Relaxed structures: NiGe

Biaxial strain was applied to NiGe in the (001) plane. Positive strain is tensile. The atoms and the rest of the lattice relaxed, so that the only stress is the imposed one.

NiGe (Pnma), relaxed in HSE12s (our DFT code):
{"group": "Pnma", "cell": {"a": 5.356, "b": 3.393, "c": 5.752}, "sites": [["Ge", "4c", 0.1904, 0.25, 0.414], ["Ni", "4c", 0.005, 0.25, 0.8091]]}

NiGe (Pnma), relaxed in WC (SIESTA):
{"group": "Pnma", "cell": {"a": 5.331, "b": 3.48, "c": 5.699}, "sites": [["Ge", "4c", 0.1887, 0.25, 0.4077], ["Ni", "4c", 0.0086, 0.25, 0.8123]]}

NiGe (Pnma), -1% biaxial strain in the (001) plane, relaxed in r2SCAN (our DFT code):
{"group": "Pnma", "cell": {"a": 5.233, "b": 3.429, "c": 5.883}, "sites": [["Ge", "4c", 0.1913, 0.25, 0.4158], ["Ni", "4c", 0.0049, 0.25, 0.8052]]}

NiGe (Pnma), -1% biaxial strain in the (001) plane, relaxed in HSE06 (our DFT code):
{"group": "Pnma", "cell": {"a": 5.303, "b": 3.382, "c": 5.813}, "sites": [["Ge", "4c", 0.1895, 0.25, 0.4151], ["Ni", "4c", 0.0053, 0.25, 0.8097]]}

NiGe (Pnma), -1% biaxial strain in the (001) plane, relaxed in WC (SIESTA):
{"group": "Pnma", "cell": {"a": 5.277, "b": 3.447, "c": 5.766}, "sites": [["Ge", "4c", 0.188, 0.25, 0.4096], ["Ni", "4c", 0.008, 0.25, 0.8117]]}

NiGe (Pnma), -2% biaxial strain in the (001) plane, relaxed in r2SCAN (our DFT code):
{"group": "Pnma", "cell": {"a": 5.18, "b": 3.394, "c": 5.954}, "sites": [["Ge", "4c", 0.1919, 0.25, 0.418], ["Ni", "4c", 0.0045, 0.25, 0.8037]]}

NiGe (Pnma), -2% biaxial strain in the (001) plane, relaxed in HSE06 (our DFT code):
{"group": "Pnma", "cell": {"a": 5.249, "b": 3.348, "c": 5.872}, "sites": [["Ge", "4c", 0.1894, 0.25, 0.4171], ["Ni", "4c", 0.0051, 0.25, 0.809]]}

NiGe (Pnma), -2% biaxial strain in the (001) plane, relaxed in WC (SIESTA):
{"group": "Pnma", "cell": {"a": 5.223, "b": 3.412, "c": 5.854}, "sites": [["Ge", "4c", 0.1888, 0.25, 0.4125], ["Ni", "4c", 0.0069, 0.25, 0.8093]]}

NiGe (Pnma), -3% biaxial strain in the (001) plane, relaxed in r2SCAN (our DFT code):
{"group": "Pnma", "cell": {"a": 5.127, "b": 3.36, "c": 6.028}, "sites": [["Ge", "4c", 0.1928, 0.25, 0.4204], ["Ni", "4c", 0.0043, 0.25, 0.8018]]}

NiGe (Pnma), -3% biaxial strain in the (001) plane, relaxed in PBEsol (our DFT code):
{"group": "Pnma", "cell": {"a": 5.132, "b": 3.359, "c": 5.952}, "sites": [["Ge", "4c", 0.1905, 0.25, 0.4177], ["Ni", "4c", 0.0055, 0.25, 0.8058]]}

NiGe (Pnma), -3% biaxial strain in the (001) plane, relaxed in HSE06 (our DFT code):
{"group": "Pnma", "cell": {"a": 5.196, "b": 3.313, "c": 5.94}, "sites": [["Ge", "4c", 0.1899, 0.25, 0.4191], ["Ni", "4c", 0.0047, 0.25, 0.8078]]}

NiGe (Pnma), -3% biaxial strain in the (001) plane, relaxed in HSE12s (our DFT code):
{"group": "Pnma", "cell": {"a": 5.195, "b": 3.292, "c": 5.945}, "sites": [["Ge", "4c", 0.1914, 0.25, 0.4202], ["Ni", "4c", 0.0043, 0.25, 0.806]]}

NiGe (Pnma), -3% biaxial strain in the (001) plane, relaxed in WC (SIESTA):
{"group": "Pnma", "cell": {"a": 5.17, "b": 3.378, "c": 5.941}, "sites": [["Ge", "4c", 0.189, 0.25, 0.4153], ["Ni", "4c", 0.0056, 0.25, 0.8077]]}

NiGe (Pnma), -3% biaxial strain in the (001) plane, other dimensions held, relaxed in r2SCAN (our DFT code):
{"group": "Pnma", "cell": {"a": 5.127, "b": 3.36, "c": 5.809}, "sites": [["Ge", "4c", 0.1881, 0.25, 0.4162], ["Ni", "4c", 0.0066, 0.25, 0.8078]]}

NiGe (Pnma), -3% biaxial strain in the (001) plane, other dimensions held, relaxed in PBEsol (our DFT code):
{"group": "Pnma", "cell": {"a": 5.132, "b": 3.359, "c": 5.723}, "sites": [["Ge", "4c", 0.186, 0.25, 0.4132], ["Ni", "4c", 0.0084, 0.25, 0.8114]]}

NiGe (Pnma), -3% biaxial strain in the (001) plane, other dimensions held, relaxed in HSE06 (our DFT code):
{"group": "Pnma", "cell": {"a": 5.196, "b": 3.313, "c": 5.757}, "sites": [["Ge", "4c", 0.1868, 0.25, 0.416], ["Ni", "4c", 0.0068, 0.25, 0.8114]]}

NiGe (Pnma), -3% biaxial strain in the (001) plane, other dimensions held, relaxed in WC (SIESTA):
{"group": "Pnma", "cell": {"a": 5.17, "b": 3.378, "c": 5.697}, "sites": [["Ge", "4c", 0.1849, 0.25, 0.411], ["Ni", "4c", 0.0091, 0.25, 0.8134]]}
